Au2CuSn (Fm-3m)

This crystal was built from Rh2CuSn (Fm-3m) by replacing Rh by Au.

The geometry is from r2SCAN (VASP, 500 eV cutoff) under symmetry constraints. Values from PBEsol (Quantum ESPRESSO), the machine-learned potential MACE-MPA-0 and LDA (VASP) follow a separate relaxation.

Computing times, on virtual CPUs of a shared Intel Xeon server
Method | k-points | One run
r2SCAN (VASP) | 11×11×11 | not given
r2SCAN (GPAW) | 11×11×11 | 2.7 min on 2 CPUs
PBEsol (Quantum ESPRESSO) | 11×11×11 | not given
LDA (VASP) | 11×11×11 | not given
revTPSS (VASP) | 11×11×11 | not given
MACE-MPA-0 | n/a | under 1 s on 1 CPU
One run is the wall time to compute the 4-atom cell from scratch, at fixed geometry with those k-points, plus any analysis of its bands, orbitals and charges, which differs between methods.

A machine-learned potential finds that this structure, once disturbed, distorts and gains at least 57 meV per atom. The Fermi velocity is from interpolated bands, which at times puts it 10 to 20% too low. The density of states is a broadened average over interpolated bands, and can be 20% or more from the value at the Fermi level itself.

{"space_group": "Fm-3m (No. 225)", "abc_angstrom": [6.575, 6.575, 6.575], "angles": [90, 90, 90], "sites": [["Cu", "4a", 0, 0, 0], ["Au", "8c", 0.25, 0.25, 0.25], ["Sn", "4b", 0, 0, 0.5]]}

At 0 K, PBEsol finds almost no stiffness against one strain. In r2SCAN it is unstable against its elements.

Property | Method and value
Formation energy (eV/atom) | r2SCAN gives 0.048, PBEsol gives −0.007, MACE-MPA-0 gives −0.003, LDA gives 0.009
Volume per atom (Å³) | r2SCAN gives 17.77, PBEsol gives 17.27, MACE-MPA-0 gives 18.21, LDA gives 16.87
Density of states at E_F (states/eV per atom) | r2SCAN gives 0.26, PBEsol gives 0.27, LDA gives 0.26
Highest phonon at Γ (cm⁻¹) | PBEsol gives 129, MACE-MPA-0 gives 116
Mean Fermi velocity (10⁵ m/s) | r2SCAN gives 9.7, PBEsol gives 9.2, LDA gives 9.4

It has no band gap in r2SCAN.